Relaxed structures: AuCd

In AuCd, every Cd atom was replaced by Li, Mg or Zn. Each began in the structure of AuCd, and the atoms and the lattice relaxed within its symmetry.

AuZn (Pm-3m), held on the lattice of AuCd, relaxed in PBE (GPAW):
{"group": "Pm-3m", "cell": {"a": 3.387}, "sites": [["Au", "1b", 0.5, 0.5, 0.5], ["Zn", "1a", 0, 0, 0]]}
